Orthorhombic MnFe2Co2Ni7 from first principles

The starting structure is that of Ni3Fe (Pm-3m), with 2/9 of the Ni replaced by Co and 1/3 of the Fe replaced by Mn in one ordered arrangement.

The geometry is from PBE (VASP, 500 eV cutoff) under symmetry constraints. Values from the machine-learned potential PET-OMat-S follow a separate relaxation.

Computing times, on virtual CPUs of a shared server
Method | k-points | One run
PBE (VASP) | 9×9×3 | 3.1 min on 6 CPUs
PET-OMat-S | n/a | under 1 s on 1 CPU
One run is the wall time to compute the 12-atom cell from scratch, at fixed geometry with those k-points, plus any analysis of its bands, orbitals and charges, which differs between methods.

The density of states is a broadened average over interpolated bands, and can be 20% or more from the value at the Fermi level itself. The formation energy's elemental references include antiferromagnetic fcc Mn. The spins were started parallel, and another order may lie lower. The k-mesh alone can make changes of about 3% in the density of states, so its trend here is hardly resolved.

data_MnFe2Co2Ni7
_symmetry_space_group_name_H-M 'Pmmm'
_symmetry_Int_Tables_number 47
_cell_length_a 3.531
_cell_length_b 3.591
_cell_length_c 10.586
_cell_angle_alpha 90
_cell_angle_beta 90
_cell_angle_gamma 90
loop_
_atom_site_label
_atom_site_fract_x
_atom_site_fract_y
_atom_site_fract_z
Mn1 0 0 0
Fe1 0 0 0.3316
Co1 0.5 0 0.1716
Ni1 0 0.5 0.1694
Ni2 0.5 0.5 0
Ni3 0.5 0 0.5
Ni4 0 0.5 0.5
Ni5 0.5 0.5 0.3346

Formation energy (eV/atom): PBE gives −0.072, PET-OMat-S gives −0.071
Spin moment per atom (μB): PBE gives 1.35
Volume per atom (Å³): PBE gives 11.19, PET-OMat-S gives 11.09
Bulk modulus (GPa): PET-OMat-S gives 175
Density of states within 0.4 eV of E_F (states/eV per atom): PBE gives 0.88

It has no band gap in PBE, and the states at the Fermi level are mainly Ni d and Co d.

At 0 K, PET-OMat-S finds no imaginary vibration in a supercell of 48 atoms.